Computed properties of PbSi5Ge6 (C2)

This crystal was derived from SnSi5Ge6 (C2; itself made from SiGe by substitution) by replacing Sn by Pb.

How was it computed?
Our DFT code relaxed the cell in PBEsol, with our DFT code's soft PAW datasets, plane waves to 420 eV, Gaussian smearing of 0.1 eV. That geometry also served for the hybrid HSE06 (VASP). A copy was also relaxed with the machine-learned potential PET-OMAD-S.

Computing times, on virtual CPUs of a shared Intel Xeon (Granite Rapids) server
Method | k-points | One run
PBEsol (our DFT code) | 6×6×4 | 5.9 min on 1 CPU
r2SCAN (our DFT code) | 6×6×4 | 3 min on 1 CPU
HSE06 (VASP) | 3×3×2 | not given
PET-OMAD-S | n/a | under 1 s on 1 CPU
One run is the wall time to compute the 12-atom cell from scratch, at fixed geometry with those k-points, plus any analysis of its bands, orbitals and charges, which differs between methods.

The HSE06 k-mesh misses a band edge, which was reached by a step of 0.13 eV along the PBEsol bands. Spin-orbit coupling is left out of the properties listed below, though the crystal holds Pb.

Where are the atoms?
{"space_group": "C2 (No. 5)", "abc_angstrom": [12.628, 5.659, 7.996], "angles": [90, 108.37, 90], "sites": [["Si", "4c", 0.1688, 0.1658, 0.3409], ["Si", "4c", 0.1674, 0.1675, 0.8272], ["Si", "2b", 0, 0.6636, 0.5], ["Ge", "4c", 0.1802, 0.9441, 0.0916], ["Ge", "4c", 0.3323, 0.4103, 0.4181], ["Ge", "4c", 0.0016, 0.3959, 0.2689], ["Pb", "2a", 0, 0.6692, 0]]}

What does the calculation predict?
Method | Band gap (eV) | Formation energy (eV/atom) | Volume per atom (Å³) | Bulk modulus (GPa)
PBEsol | 0.31 | 0.091 | 22.60 | n/a
HSE06 | 0.93 | n/a | n/a | n/a
PET-OMAD-S | n/a | 0.086 | 22.58 | 68

In PBEsol the gap is indirect; the valence edge is mainly Ge p and Si p. The tight-binding model GFN1-xTB disagrees on the volume per atom, giving 24.39 Å³.

What is known of its stability?
At 0 K, PBEsol finds no imaginary vibration at the zone centre. In PBEsol it is unstable against its elements.